Relaxed structures: MnAl

In MnAl, a fraction x of the Al atoms was replaced by Zn. Every composition used one cell of 8 atoms with 4 of these sites, and the atoms and the lattice relaxed.

Mn4Al3Zn (I4/mmm), spin-polarized, relaxed in PBEsol:
{"group": "I4/mmm", "cell": {"a": 5.42, "c": 6.941}, "sites": [["Al", "2b", 0, 0, 0.5], ["Al", "4c", 0, 0.5, 0], ["Mn", "8f", 0.25, 0.25, 0.25], ["Zn", "2a", 0, 0, 0]]}

Mn4Al3Zn (I4/mmm), spin-polarized, relaxed in HSE06 (doubtful):
{"group": "I4/mmm", "cell": {"a": 5.657, "c": 7.779}, "sites": [["Al", "2b", 0, 0, 0.5], ["Al", "4c", 0, 0.5, 0], ["Mn", "8f", 0.25, 0.25, 0.25], ["Zn", "2a", 0, 0, 0]]}

Mn2AlZn (P4/mmm), spin-polarized, relaxed in PBEsol:
{"group": "P4/mmm", "cell": {"a": 3.793, "c": 3.536}, "sites": [["Al", "1d", 0.5, 0.5, 0.5], ["Mn", "2f", 0, 0.5, 0], ["Zn", "1b", 0, 0, 0.5]]}

Mn2AlZn (P4/mmm), spin-polarized, relaxed in HSE06 (doubtful):
{"group": "P4/mmm", "cell": {"a": 3.99, "c": 3.905}, "sites": [["Al", "1d", 0.5, 0.5, 0.5], ["Mn", "2f", 0, 0.5, 0], ["Zn", "1b", 0, 0, 0.5]]}

Mn4AlZn3 (I4/mmm), spin-polarized, relaxed in PBEsol:
{"group": "I4/mmm", "cell": {"a": 5.355, "c": 7.086}, "sites": [["Al", "2b", 0, 0, 0.5], ["Mn", "8f", 0.25, 0.25, 0.25], ["Zn", "2a", 0, 0, 0], ["Zn", "4c", 0, 0.5, 0]]}

Mn4AlZn3 (I4/mmm), spin-polarized, relaxed in HSE06:
{"group": "I4/mmm", "cell": {"a": 5.725, "c": 7.562}, "sites": [["Al", "2b", 0, 0, 0.5], ["Mn", "8f", 0.25, 0.25, 0.25], ["Zn", "2a", 0, 0, 0], ["Zn", "4c", 0, 0.5, 0]]}
